Relaxed structures: InGaSb2

The Ga and In atoms of InGaSb2 were arranged in different patterns on the sites that they share. All patterns used one cell of 16 atoms with 8 of these sites, and the atoms and the lattice relaxed.

InGaSb2 (Ima2), relaxed in PBE (Quantum ESPRESSO):
{"group": "Ima2", "cell": {"a": 9.098, "b": 9.108, "c": 12.852}, "sites": [["Ga", "4a", 0, 0, 0.9999], ["Ga", "4b", 0.25, 0.7494, 0.7502], ["In", "4a", 0, 0, 0.4995], ["In", "4b", 0.25, 0.2492, 0.2499], ["Sb", "4b", 0.25, 0.5079, 0.6209], ["Sb", "4b", 0.25, 0.5092, 0.1298], ["Sb", "8c", 0.0084, 0.7414, 0.375]]}

InGaSb2 (F-43m), relaxed in PBE (Quantum ESPRESSO):
{"group": "F-43m", "cell": {"a": 12.871}, "sites": [["Ga", "16e", 0.1249, 0.1249, 0.3751], ["In", "16e", 0.1243, 0.1243, 0.8757], ["Sb", "4c", 0.25, 0.25, 0.25], ["Sb", "4d", 0.25, 0.25, 0.75], ["Sb", "24f", 0, 0, 0.2586]]}
